Relaxed structures: LaAuBi2

In LaAuBi2, one La atom in 8 was replaced by Y, Ba or Lu. All runs used one cell of 32 atoms, in which the atoms and the lattice relaxed.

LaAuBi2 (P4/nmm), relaxed in r2SCAN:
{"group": "P4/nmm", "origin": 2, "cell": {"a": 4.69, "c": 10.247}, "sites": [["Au", "2a", 0.25, 0.75, 0], ["Bi", "2b", 0.25, 0.75, 0.5], ["Bi", "2c", 0.25, 0.25, 0.8215], ["La", "2c", 0.25, 0.25, 0.2373]]}

LaAuBi2 (P4/nmm), relaxed in PBEsol:
{"group": "P4/nmm", "origin": 2, "cell": {"a": 4.664, "c": 9.917}, "sites": [["Au", "2a", 0.25, 0.75, 0], ["Bi", "2b", 0.25, 0.75, 0.5], ["Bi", "2c", 0.25, 0.25, 0.8151], ["La", "2c", 0.25, 0.25, 0.2341]]}

LaAuBi2 (P4/nmm), relaxed in HSE06:
{"group": "P4/nmm", "origin": 2, "cell": {"a": 4.647, "c": 10.306}, "sites": [["Au", "2a", 0.25, 0.75, 0], ["Bi", "2b", 0.25, 0.75, 0.5], ["Bi", "2c", 0.25, 0.25, 0.8206], ["La", "2c", 0.25, 0.25, 0.2409]]}

Y substituting for La in LaAuBi2 (P4/nmm), 1 in 8, relaxed in r2SCAN:
{"group": "I4mm", "cell": {"a": 9.38, "c": 20.337}, "sites": [["Au", "8d", 0, 0.2283, 0.0019], ["Au", "8d", 0, 0.2325, 0.5007], ["Bi", "2a", 0, 0, 0.4004], ["Bi", "2a", 0, 0, 0.8992], ["Bi", "4b", 0, 0.5, 0.4215], ["Bi", "8c", 0.2487, 0.2487, 0.0906], ["Bi", "8d", 0, 0.2502, 0.2473], ["Bi", "8d", 0, 0.2526, 0.7498], ["La", "2a", 0, 0, 0.6216], ["La", "4b", 0, 0.5, 0.1153], ["La", "8c", 0.2498, 0.2498, 0.3814], ["Y", "2a", 0, 0, 0.1186]]}

Y substituting for La in LaAuBi2 (P4/nmm), 1 in 8, relaxed in PBEsol:
{"group": "I4mm", "cell": {"a": 9.326, "c": 19.698}, "sites": [["Au", "8d", 0, 0.2311, 0.0015], ["Au", "8d", 0, 0.2356, 0.5006], ["Bi", "2a", 0, 0, 0.3989], ["Bi", "2a", 0, 0, 0.8972], ["Bi", "4b", 0, 0.5, 0.4168], ["Bi", "8c", 0.2486, 0.2486, 0.0937], ["Bi", "8d", 0, 0.2497, 0.2477], ["Bi", "8d", 0, 0.2522, 0.7499], ["La", "2a", 0, 0, 0.6198], ["La", "4b", 0, 0.5, 0.114], ["La", "8c", 0.2497, 0.2497, 0.383], ["Y", "2a", 0, 0, 0.1173]]}

Y substituting for La in LaAuBi2 (P4/nmm), 1 in 8, relaxed in HSE06:
{"group": "I4mm", "cell": {"a": 9.29, "c": 20.451}, "sites": [["Au", "8d", 0, 0.2359, 0.0013], ["Au", "8d", 0, 0.2419, 0.5009], ["Bi", "2a", 0, 0, 0.4059], ["Bi", "2a", 0, 0, 0.9029], ["Bi", "4b", 0, 0.5, 0.416], ["Bi", "8c", 0.2483, 0.2483, 0.0913], ["Bi", "8d", 0, 0.2491, 0.2477], ["Bi", "8d", 0, 0.251, 0.7497], ["La", "2a", 0, 0, 0.6212], ["La", "4b", 0, 0.5, 0.1187], ["La", "8c", 0.2496, 0.2496, 0.3794], ["Y", "2a", 0, 0, 0.119]]}

Ba substituting for La in LaAuBi2 (P4/nmm), 1 in 8, relaxed in r2SCAN:
{"group": "I4mm", "cell": {"a": 9.416, "c": 20.662}, "sites": [["Au", "8d", 0, 0.2641, 0.4982], ["Au", "8d", 0, 0.2739, 0.9996], ["Ba", "2a", 0, 0, 0.1177], ["Bi", "2a", 0, 0, 0.4179], ["Bi", "2a", 0, 0, 0.9243], ["Bi", "4b", 0, 0.5, 0.4006], ["Bi", "8c", 0.2463, 0.2463, 0.5855], ["Bi", "8d", 0, 0.2489, 0.7506], ["Bi", "8d", 0, 0.253, 0.2531], ["La", "2a", 0, 0, 0.6171], ["La", "4b", 0, 0.5, 0.122], ["La", "8c", 0.2484, 0.2484, 0.8823]]}

Ba substituting for La in LaAuBi2 (P4/nmm), 1 in 8, relaxed in PBEsol:
{"group": "I4mm", "cell": {"a": 9.368, "c": 19.943}, "sites": [["Au", "8d", 0, 0.2635, 0.4986], ["Au", "8d", 0, 0.2722, 0.9992], ["Ba", "2a", 0, 0, 0.1162], ["Bi", "2a", 0, 0, 0.4148], ["Bi", "2a", 0, 0, 0.9201], ["Bi", "4b", 0, 0.5, 0.3975], ["Bi", "8c", 0.2471, 0.2471, 0.5891], ["Bi", "8d", 0, 0.2479, 0.7505], ["Bi", "8d", 0, 0.2524, 0.2529], ["La", "2a", 0, 0, 0.6153], ["La", "4b", 0, 0.5, 0.1207], ["La", "8c", 0.2487, 0.2487, 0.8839]]}

Ba substituting for La in LaAuBi2 (P4/nmm), 1 in 8, relaxed in HSE06:
{"group": "I4mm", "cell": {"a": 9.324, "c": 20.798}, "sites": [["Au", "8d", 0, 0.2518, 0.4983], ["Au", "8d", 0, 0.2654, 0.9998], ["Ba", "2a", 0, 0, 0.1205], ["Bi", "2a", 0, 0, 0.4106], ["Bi", "2a", 0, 0, 0.9197], ["Bi", "4b", 0, 0.5, 0.4062], ["Bi", "8c", 0.2469, 0.2469, 0.5862], ["Bi", "8d", 0, 0.2506, 0.7509], ["Bi", "8d", 0, 0.2543, 0.2527], ["La", "2a", 0, 0, 0.62], ["La", "4b", 0, 0.5, 0.1216], ["La", "8c", 0.2484, 0.2484, 0.8805]]}

Lu substituting for La in LaAuBi2 (P4/nmm), 1 in 8, relaxed in r2SCAN:
{"group": "I4mm", "cell": {"a": 9.39, "c": 20.239}, "sites": [["Au", "8d", 0, 0.2264, 0.003], ["Au", "8d", 0, 0.2312, 0.501], ["Bi", "2a", 0, 0, 0.3992], ["Bi", "2a", 0, 0, 0.8986], ["Bi", "4b", 0, 0.5, 0.4223], ["Bi", "8c", 0.2484, 0.2484, 0.0914], ["Bi", "8d", 0, 0.2493, 0.2459], ["Bi", "8d", 0, 0.2527, 0.75], ["La", "2a", 0, 0, 0.6217], ["La", "4b", 0, 0.5, 0.1147], ["La", "8c", 0.2497, 0.2497, 0.3815], ["Lu", "2a", 0, 0, 0.1154]]}

Lu substituting for La in LaAuBi2 (P4/nmm), 1 in 8, relaxed in PBEsol:
{"group": "I4mm", "cell": {"a": 9.344, "c": 19.586}, "sites": [["Au", "8d", 0, 0.2287, 0.0024], ["Au", "8d", 0, 0.2341, 0.5009], ["Bi", "2a", 0, 0, 0.3975], ["Bi", "2a", 0, 0, 0.896], ["Bi", "4b", 0, 0.5, 0.4176], ["Bi", "8c", 0.2483, 0.2483, 0.0945], ["Bi", "8d", 0, 0.2486, 0.2464], ["Bi", "8d", 0, 0.2523, 0.7501], ["La", "2a", 0, 0, 0.62], ["La", "4b", 0, 0.5, 0.1134], ["La", "8c", 0.2496, 0.2496, 0.3832], ["Lu", "2a", 0, 0, 0.1149]]}

Lu substituting for La in LaAuBi2 (P4/nmm), 1 in 8, relaxed in HSE06:
{"group": "I4mm", "cell": {"a": 9.296, "c": 20.384}, "sites": [["Au", "8d", 0, 0.2333, 0.002], ["Au", "8d", 0, 0.2398, 0.5012], ["Bi", "2a", 0, 0, 0.4045], ["Bi", "2a", 0, 0, 0.9018], ["Bi", "4b", 0, 0.5, 0.4172], ["Bi", "8c", 0.2481, 0.2481, 0.0919], ["Bi", "8d", 0, 0.2488, 0.2467], ["Bi", "8d", 0, 0.2512, 0.7499], ["La", "2a", 0, 0, 0.6214], ["La", "4b", 0, 0.5, 0.1181], ["La", "8c", 0.2496, 0.2496, 0.3795], ["Lu", "2a", 0, 0, 0.117]]}
